Relaxed structures: FeCo2Ni

One point defect at a time was put into FeCo2Ni: Co vacancy (next to 9 Co and 3 Fe); Ni vacancy. The perfect cell has 36 atoms. Its lattice was held, and the atoms relaxed.

FeCo2Ni (P3m1), spin-polarized, relaxed in r2SCAN:
{"group": "P3m1", "cell": {"a": 2.485, "c": 8.178}, "sites": [["Co", "1a", 0, 0, 0.6276], ["Co", "1c", "2/3", "1/3", 0.866], ["Fe", "1a", 0, 0, 0.1274], ["Ni", "1c", "2/3", "1/3", 0.3789]]}

A neutral Co vacancy (next to 9 Co and 3 Fe) in FeCo2Ni (P3m1), 36-atom cell, spin-polarized, relaxed in r2SCAN:
{"group": "R3m", "cell": {"a": 7.456, "c": 24.534}, "sites": [["Co", "3a", 0, 0, 0.2661], ["Co", "3a", 0, 0, 0.9331], ["Co", "9b", 0.2183, 0.1091, 0.6788], ["Co", "9b", 0.2212, 0.1106, 0.3464], ["Co", "9b", 0.2216, 0.1108, 0.0131], ["Co", "18c", 0.0036, 0.335, 0.2667], ["Fe", "9b", 0.221, 0.442, 0.1819], ["Fe", "9b", 0.2216, 0.4433, 0.846], ["Fe", "9b", 0.222, 0.444, 0.5131], ["Ni", "3a", 0, 0, 0.096], ["Ni", "3a", 0, 0, 0.4305], ["Ni", "3a", 0, 0, 0.7631], ["Ni", "18c", 0.0006, 0.3346, 0.0957]]}

A neutral Co vacancy (next to 9 Co and 3 Fe) in FeCo2Ni (P3m1), 36-atom cell, spin-polarized, relaxed in PBEsol:
{"group": "R3m", "cell": {"a": 7.374, "c": 24.203}, "sites": [["Co", "3a", 0, 0, 0.2656], ["Co", "3a", 0, 0, 0.9325], ["Co", "9b", 0.2187, 0.1094, 0.6789], ["Co", "9b", 0.2216, 0.1108, 0.3468], ["Co", "9b", 0.2218, 0.4436, 0.6797], ["Co", "18c", 0.0016, 0.3335, 0.2657], ["Fe", "9b", 0.2221, 0.4442, 0.5136], ["Fe", "9b", 0.2221, 0.4442, 0.8463], ["Fe", "9b", 0.2222, 0.4444, 0.1819], ["Ni", "3a", 0, 0, 0.096], ["Ni", "3a", 0, 0, 0.4301], ["Ni", "3a", 0, 0, 0.7632], ["Ni", "18c", 0.0004, 0.3343, 0.0963]]}

A neutral Ni vacancy in FeCo2Ni (P3m1), 36-atom cell, spin-polarized, relaxed in r2SCAN:
{"group": "R3m", "cell": {"a": 7.456, "c": 24.534}, "sites": [["Co", "3a", 0, 0, 0.2669], ["Co", "3a", 0, 0, 0.6008], ["Co", "3a", 0, 0, 0.9325], ["Co", "9b", 0.2197, 0.1099, 0.6808], ["Co", "9b", 0.2221, 0.4442, 0.6799], ["Co", "9b", 0.2222, 0.4444, 0.0131], ["Co", "18c", 0.0003, 0.3336, 0.2669], ["Fe", "9b", 0.2219, 0.4438, 0.1802], ["Fe", "9b", 0.222, 0.4441, 0.8462], ["Fe", "9b", 0.2221, 0.4441, 0.5111], ["Ni", "3a", 0, 0, 0.0958], ["Ni", "3a", 0, 0, 0.4295], ["Ni", "18c", 0.0011, 0.3342, 0.4293]]}

A neutral Ni vacancy in FeCo2Ni (P3m1), 36-atom cell, spin-polarized, relaxed in PBEsol:
{"group": "R3m", "cell": {"a": 7.374, "c": 24.203}, "sites": [["Co", "3a", 0, 0, 0.2664], ["Co", "3a", 0, 0, 0.5987], ["Co", "3a", 0, 0, 0.9323], ["Co", "9b", 0.2183, 0.1092, 0.6808], ["Co", "9b", 0.222, 0.4439, 0.6802], ["Co", "9b", 0.2221, 0.4442, 0.0135], ["Co", "18c", 0.0004, 0.3336, 0.2661], ["Fe", "9b", 0.2204, 0.1102, 0.8452], ["Fe", "9b", 0.2221, 0.4442, 0.18], ["Fe", "9b", 0.2221, 0.1111, 0.1801], ["Ni", "3a", 0, 0, 0.0961], ["Ni", "3a", 0, 0, 0.4295], ["Ni", "18c", 0.0022, 0.3355, 0.4297]]}
